Relaxed structures: La3Rh2InGa2

In La3Rh2InGa2, every In atom was replaced by Mg, Zn or Cd. Each began in the structure of La3Rh2InGa2, and the atoms and the lattice relaxed within its symmetry.

La3Rh2InGa2 (Amm2), relaxed in LDA (our DFT code):
{"group": "Amm2", "cell": {"a": 4.007, "b": 13.046, "c": 6.917}, "sites": [["Ga", "4e", 0.5, 0.1396, 0.8771], ["In", "2b", 0.5, 0, 0.2037], ["La", "2a", 0, 0, 0.6184], ["La", "4d", 0, 0.2037, 0.2037], ["Rh", "4e", 0.5, 0.1595, 0.5081]]}

La3Rh2InGa2 (Amm2), relaxed in BEEF-vdW (VASP):
{"group": "Amm2", "cell": {"a": 4.068, "b": 13.543, "c": 7.244}, "sites": [["Ga", "4e", 0.5, 0.1384, 0.8757], ["In", "2b", 0.5, 0, 0.2073], ["La", "2a", 0, 0, 0.6171], ["La", "4d", 0, 0.2045, 0.201], ["Rh", "4e", 0.5, 0.1607, 0.5111]]}

La3Rh2InGa2 (Amm2), relaxed in HSE06 (our DFT code):
{"group": "Amm2", "cell": {"a": 4.035, "b": 13.426, "c": 7.146}, "sites": [["Ga", "4e", 0.5, 0.1413, 0.8758], ["In", "2b", 0.5, 0, 0.1987], ["La", "2a", 0, 0, 0.617], ["La", "4d", 0, 0.2042, 0.2026], ["Rh", "4e", 0.5, 0.157, 0.5137]]}

La3Rh2CdGa2 (Amm2), relaxed in LDA (our DFT code):
{"group": "Amm2", "cell": {"a": 4.016, "b": 12.903, "c": 6.9}, "sites": [["Cd", "2b", 0.5, 0, 0.1999], ["Ga", "4e", 0.5, 0.137, 0.8782], ["La", "2a", 0, 0, 0.6221], ["La", "4d", 0, 0.2046, 0.2056], ["Rh", "4e", 0.5, 0.1592, 0.5053]]}

La3Rh2CdGa2 (Amm2), relaxed in BEEF-vdW (VASP):
{"group": "Amm2", "cell": {"a": 4.052, "b": 13.46, "c": 7.284}, "sites": [["Cd", "2b", 0.5, 0, 0.2069], ["Ga", "4e", 0.5, 0.1351, 0.876], ["La", "2a", 0, 0, 0.6196], ["La", "4d", 0, 0.2068, 0.2005], ["Rh", "4e", 0.5, 0.1617, 0.5103]]}

La3Rh2CdGa2 (Amm2), relaxed in r2SCAN (our DFT code):
{"group": "Amm2", "cell": {"a": 4.132, "b": 13.237, "c": 7.016}, "sites": [["Cd", "2b", 0.5, 0, 0.1925], ["Ga", "4e", 0.5, 0.1443, 0.8764], ["La", "2a", 0, 0, 0.6373], ["La", "4d", 0, 0.2032, 0.2045], ["Rh", "4e", 0.5, 0.1529, 0.5041]]}

La3Rh2CdGa2 (Amm2), relaxed in HSE06 (our DFT code):
{"group": "Amm2", "cell": {"a": 4.021, "b": 13.273, "c": 7.255}, "sites": [["Cd", "2b", 0.5, 0, 0.1976], ["Ga", "4e", 0.5, 0.1383, 0.8765], ["La", "2a", 0, 0, 0.6167], ["La", "4d", 0, 0.2077, 0.1985], ["Rh", "4e", 0.5, 0.1582, 0.5178]]}

La3Rh2CdGa2 (Amm2), held on the lattice of La3Rh2InGa2, relaxed in PBEsol (GPAW):
{"group": "Amm2", "cell": {"a": 4.046, "b": 13.19, "c": 7.011}, "sites": [["Cd", "2b", 0.5, 0, 0.2004], ["Ga", "4e", 0.5, 0.1376, 0.8772], ["La", "2a", 0, 0, 0.6229], ["La", "4d", 0, 0.205, 0.205], ["Rh", "4e", 0.5, 0.1599, 0.5061]]}

La3Rh2CdGa2 (Amm2), held on the lattice of La3Rh2InGa2, relaxed in LDA (our DFT code):
{"group": "Amm2", "cell": {"a": 4.007, "b": 13.047, "c": 6.917}, "sites": [["Cd", "2b", 0.5, 0, 0.1999], ["Ga", "4e", 0.5, 0.1374, 0.8773], ["La", "2a", 0, 0, 0.6216], ["La", "4d", 0, 0.2045, 0.2063], ["Rh", "4e", 0.5, 0.1603, 0.5056]]}

La3Rh2CdGa2 (Amm2), held on the lattice of La3Rh2InGa2, relaxed in BEEF-vdW (VASP):
{"group": "Amm2", "cell": {"a": 4.068, "b": 13.545, "c": 7.243}, "sites": [["Cd", "2b", 0.5, 0, 0.2057], ["Ga", "4e", 0.5, 0.1361, 0.8758], ["La", "2a", 0, 0, 0.621], ["La", "4d", 0, 0.2066, 0.2014], ["Rh", "4e", 0.5, 0.1615, 0.5095]]}

La3Rh2CdGa2 (Amm2), held on the lattice of La3Rh2InGa2, relaxed in r2SCAN (our DFT code):
{"group": "Amm2", "cell": {"a": 4.122, "b": 13.507, "c": 6.96}, "sites": [["Cd", "2b", 0.5, 0, 0.1945], ["Ga", "4e", 0.5, 0.1441, 0.8742], ["La", "2a", 0, 0, 0.6366], ["La", "4d", 0, 0.2021, 0.2073], ["Rh", "4e", 0.5, 0.1583, 0.503]]}

La3Rh2CdGa2 (Amm2), held on the lattice of La3Rh2InGa2, relaxed in HSE06 (our DFT code):
{"group": "Amm2", "cell": {"a": 4.033, "b": 13.42, "c": 7.154}, "sites": [["Cd", "2b", 0.5, 0, 0.1947], ["Ga", "4e", 0.5, 0.1394, 0.876], ["La", "2a", 0, 0, 0.6215], ["La", "4d", 0, 0.2068, 0.2027], ["Rh", "4e", 0.5, 0.1577, 0.5132]]}
